Relaxed structures: In3Al2B3P8

Biaxial strain was applied to In3Al2B3P8 in the (010) plane. Positive strain is tensile. Indices refer to the conventional cell of the ordered crystal (P222). On the tetragonal axes of the simpler crystal in which Al and In aren't told apart, (010) is of the type {100}. The atoms and the rest of the lattice relaxed, so that the only stress is the imposed one.

In3Al2B3P8 (P222), relaxed in MS-B86bl (VASP):
{"group": "P222", "cell": {"a": 5.235, "b": 5.279, "c": 10.852}, "sites": [["Al", "2q", 0, 0, 0.2412], ["B", "1b", 0.5, 0, 0], ["B", "1c", 0, 0.5, 0], ["B", "1f", 0.5, 0, 0.5], ["In", "1g", 0, 0.5, 0.5], ["In", "2t", 0.5, 0.5, 0.2438], ["P", "4u", 0.2353, 0.2487, 0.902], ["P", "4u", 0.2788, 0.1986, 0.3833]]}

In3Al2B3P8 (P222), -1% biaxial strain in the (010) plane, relaxed in r2SCAN (VASP):
{"group": "P222", "cell": {"a": 5.166, "b": 5.309, "c": 10.695}, "sites": [["Al", "2q", 0, 0, 0.2409], ["B", "1b", 0.5, 0, 0], ["B", "1c", 0, 0.5, 0], ["B", "1f", 0.5, 0, 0.5], ["In", "1g", 0, 0.5, 0.5], ["In", "2t", 0.5, 0.5, 0.2436], ["P", "4u", 0.2349, 0.2485, 0.902], ["P", "4u", 0.2783, 0.199, 0.3829]]}

In3Al2B3P8 (P222), -1% biaxial strain in the (010) plane, relaxed in PBEsol (VASP):
{"group": "P222", "cell": {"a": 5.141, "b": 5.275, "c": 10.685}, "sites": [["Al", "2q", 0, 0, 0.2403], ["B", "1b", 0.5, 0, 0], ["B", "1c", 0, 0.5, 0], ["B", "1f", 0.5, 0, 0.5], ["In", "1g", 0, 0.5, 0.5], ["In", "2t", 0.5, 0.5, 0.2432], ["P", "4u", 0.2357, 0.2483, 0.9037], ["P", "4u", 0.2792, 0.1982, 0.3832]]}

In3Al2B3P8 (P222), -1% biaxial strain in the (010) plane, relaxed in MS-B86bl (VASP):
{"group": "P222", "cell": {"a": 5.183, "b": 5.326, "c": 10.744}, "sites": [["Al", "2q", 0, 0, 0.2409], ["B", "1b", 0.5, 0, 0], ["B", "1c", 0, 0.5, 0], ["B", "1f", 0.5, 0, 0.5], ["In", "1g", 0, 0.5, 0.5], ["In", "2t", 0.5, 0.5, 0.2436], ["P", "4u", 0.2351, 0.2486, 0.9023], ["P", "4u", 0.2789, 0.1988, 0.3831]]}

In3Al2B3P8 (P222), +1% biaxial strain in the (010) plane, relaxed in r2SCAN (VASP):
{"group": "P222", "cell": {"a": 5.211, "b": 5.27, "c": 10.911}, "sites": [["Al", "2q", 0, 0, 0.2417], ["B", "1b", 0.5, 0, 0], ["B", "1c", 0, 0.5, 0], ["B", "1g", 0, 0.5, 0.5], ["In", "1f", 0.5, 0, 0.5], ["In", "2t", 0.5, 0.5, 0.2429], ["P", "4u", 0.199, 0.2784, 0.617], ["P", "4u", 0.2483, 0.235, 0.0982]]}

In3Al2B3P8 (P222), +1% biaxial strain in the (010) plane, relaxed in PBEsol (VASP):
{"group": "P222", "cell": {"a": 5.166, "b": 5.245, "c": 10.901}, "sites": [["Al", "2q", 0, 0, 0.2411], ["B", "1b", 0.5, 0, 0], ["B", "1c", 0, 0.5, 0], ["B", "1g", 0, 0.5, 0.5], ["In", "1f", 0.5, 0, 0.5], ["In", "2t", 0.5, 0.5, 0.2425], ["P", "4u", 0.1978, 0.2794, 0.6166], ["P", "4u", 0.2478, 0.2358, 0.0966]]}

In3Al2B3P8 (P222), +1% biaxial strain in the (010) plane, relaxed in MS-B86bl (VASP):
{"group": "P222", "cell": {"a": 5.232, "b": 5.287, "c": 10.961}, "sites": [["Al", "2q", 0, 0, 0.2416], ["B", "1b", 0.5, 0, 0], ["B", "1c", 0, 0.5, 0], ["B", "1g", 0, 0.5, 0.5], ["In", "1f", 0.5, 0, 0.5], ["In", "2t", 0.5, 0.5, 0.2434], ["P", "4u", 0.1986, 0.2789, 0.6167], ["P", "4u", 0.2485, 0.2353, 0.098]]}

In3Al2B3P8 (P222), +2% biaxial strain in the (010) plane, relaxed in r2SCAN (VASP):
{"group": "P222", "cell": {"a": 5.161, "b": 5.322, "c": 11.019}, "sites": [["Al", "2q", 0, 0, 0.242], ["B", "1b", 0.5, 0, 0], ["B", "1c", 0, 0.5, 0], ["B", "1g", 0, 0.5, 0.5], ["In", "1f", 0.5, 0, 0.5], ["In", "2t", 0.5, 0.5, 0.2426], ["P", "4u", 0.1989, 0.2784, 0.6169], ["P", "4u", 0.2481, 0.235, 0.0983]]}

In3Al2B3P8 (P222), +2% biaxial strain in the (010) plane, relaxed in PBEsol (VASP):
{"group": "P222", "cell": {"a": 5.11, "b": 5.297, "c": 11.009}, "sites": [["Al", "2q", 0, 0, 0.2415], ["B", "1b", 0.5, 0, 0], ["B", "1c", 0, 0.5, 0], ["B", "1g", 0, 0.5, 0.5], ["In", "1f", 0.5, 0, 0.5], ["In", "2t", 0.5, 0.5, 0.2422], ["P", "4u", 0.1975, 0.2794, 0.6166], ["P", "4u", 0.2475, 0.236, 0.0967]]}

In3Al2B3P8 (P222), +2% biaxial strain in the (010) plane, relaxed in MS-B86bl (VASP):
{"group": "P222", "cell": {"a": 5.182, "b": 5.34, "c": 11.07}, "sites": [["Al", "2q", 0, 0, 0.2419], ["B", "1b", 0.5, 0, 0], ["B", "1c", 0, 0.5, 0], ["B", "1g", 0, 0.5, 0.5], ["In", "1f", 0.5, 0, 0.5], ["In", "2t", 0.5, 0.5, 0.2428], ["P", "4u", 0.1986, 0.279, 0.6167], ["P", "4u", 0.2483, 0.2353, 0.0981]]}

In3Al2B3P8 (P222), +2% biaxial strain in the (010) plane, relaxed in MS2 (VASP):
{"group": "P222", "cell": {"a": 5.149, "b": 5.301, "c": 11.007}, "sites": [["Al", "2q", 0, 0, 0.2417], ["B", "1b", 0.5, 0, 0], ["B", "1c", 0, 0.5, 0], ["B", "1g", 0, 0.5, 0.5], ["In", "1f", 0.5, 0, 0.5], ["In", "2t", 0.5, 0.5, 0.2433], ["P", "4u", 0.1976, 0.279, 0.6166], ["P", "4u", 0.2486, 0.235, 0.098]]}

In3Al2B3P8 (P222), +2% biaxial strain in the (010) plane, other dimensions held, relaxed in r2SCAN (VASP):
{"group": "P222", "cell": {"a": 5.261, "b": 5.322, "c": 11.019}, "sites": [["Al", "2q", 0, 0, 0.242], ["B", "1b", 0.5, 0, 0], ["B", "1c", 0, 0.5, 0], ["B", "1g", 0, 0.5, 0.5], ["In", "1f", 0.5, 0, 0.5], ["In", "2t", 0.5, 0.5, 0.243], ["P", "4u", 0.1996, 0.2784, 0.6169], ["P", "4u", 0.2488, 0.2347, 0.0987]]}

In3Al2B3P8 (P222), +2% biaxial strain in the (010) plane, other dimensions held, relaxed in PBEsol (VASP):
{"group": "P222", "cell": {"a": 5.221, "b": 5.297, "c": 11.009}, "sites": [["Al", "2q", 0, 0, 0.2414], ["B", "1b", 0.5, 0, 0], ["B", "1c", 0, 0.5, 0], ["B", "1g", 0, 0.5, 0.5], ["In", "1f", 0.5, 0, 0.5], ["In", "2t", 0.5, 0.5, 0.2426], ["P", "4u", 0.1985, 0.2795, 0.6165], ["P", "4u", 0.2483, 0.2356, 0.0971]]}

In3Al2B3P8 (P222), +2% biaxial strain in the (010) plane, other dimensions held, relaxed in MS-B86bl (VASP):
{"group": "P222", "cell": {"a": 5.28, "b": 5.34, "c": 11.07}, "sites": [["Al", "2q", 0, 0, 0.2419], ["B", "1b", 0.5, 0, 0], ["B", "1c", 0, 0.5, 0], ["B", "1g", 0, 0.5, 0.5], ["In", "1f", 0.5, 0, 0.5], ["In", "2t", 0.5, 0.5, 0.2433], ["P", "4u", 0.1993, 0.279, 0.6166], ["P", "4u", 0.2489, 0.235, 0.0985]]}
